Computed properties of AlInGa4Sb6 (Cm)

This crystal was built from InGa2Sb3 (Imm2; itself made from GaSb by substitution) by replacing 50% of the In by Al in an ordered pattern.

VASP relaxed the cell in PBE, with PBE PAW potentials (Al, Ga_d, In_d, Sb), a 450 eV cutoff, Gaussian smearing of 0.02 eV. That geometry also served for the hybrid r2SCANh (VASP). A copy was also relaxed with the machine-learned potential MACE-MPA-0+D3(BJ).

Computing times, on virtual CPUs of a shared server
Method | k-points | One run
PBE (VASP) | 4×4×4 | 3.5 min on 2 CPUs
r2SCANh (VASP) | 2×2×2 | 2.5 min on 12 CPUs
MACE-MPA-0+D3(BJ) | n/a | under 1 s on 1 CPU
One run is the wall time to compute the 12-atom cell from scratch, at fixed geometry with those k-points, plus any analysis of its bands, orbitals and charges, which differs between methods.

The crystal is monoclinic (Cm). Its primitive cell in POSCAR format:
AlInGa4Sb6
1.0
-2.2221 6.6711 3.1428
-2.2221 -6.6711 3.1428
4.4491 0 6.2891
Ga Al In Sb
4 1 1 6
Direct
0.1668 0.8344 0.4997
0.6691 0.3307 0
0.8344 0.1668 0.4997
0.3307 0.6691 0
0.9994 0.9994 0.0003
0.5004 0.5004 0.4995
0.4561 0.8051 0.629
0.9589 0.2911 0.1268
0.1101 0.1101 0.6298
0.6279 0.6279 0.1092
0.2911 0.9589 0.1268
0.8051 0.4561 0.629

Al has 4 Sb at 2.69 to 2.72 Å; In has 4 Sb at 2.83 to 2.84 Å; Ga has 4 Sb at 2.68 to 2.72 Å.

At 0 K, MACE-MPA-0+D3(BJ) finds no imaginary vibration at the zone centre.

Band gap (eV): PBE gives 0.00, r2SCANh gives 0.74
Formation energy (eV/atom): PBE gives −0.149, MACE-MPA-0+D3(BJ) gives −0.094
Volume per atom (Å³): PBE gives 31.09, MACE-MPA-0+D3(BJ) gives 29.65
Bulk modulus (GPa): MACE-MPA-0+D3(BJ) gives 53

It has no band gap in PBE.